Relaxed structures: Ga5AlP3Sb3

In Ga5AlP3Sb3, every P atom was replaced by N or As. Each began in the structure of Ga5AlP3Sb3, and the atoms and the lattice relaxed within its symmetry.

Ga5AlAs3Sb3 (P3m1), held on the lattice of Ga5AlP3Sb3, relaxed in PBE (VASP):
{"group": "P3m1", "cell": {"a": 4.132, "c": 20.486}, "sites": [["Al", "1b", "1/3", "2/3", 0.9912], ["As", "1b", "1/3", "2/3", 0.7984], ["As", "1c", "2/3", "1/3", 0.2888], ["As", "1c", "2/3", "1/3", 0.9558], ["Ga", "1b", "1/3", "2/3", 0.325], ["Ga", "1b", "1/3", "2/3", 0.6789], ["Ga", "1c", "2/3", "1/3", 0.169], ["Ga", "1c", "2/3", "1/3", 0.5025], ["Ga", "1c", "2/3", "1/3", 0.8352], ["Sb", "1b", "1/3", "2/3", 0.1206], ["Sb", "1b", "1/3", "2/3", 0.4543], ["Sb", "1c", "2/3", "1/3", 0.6304]]}
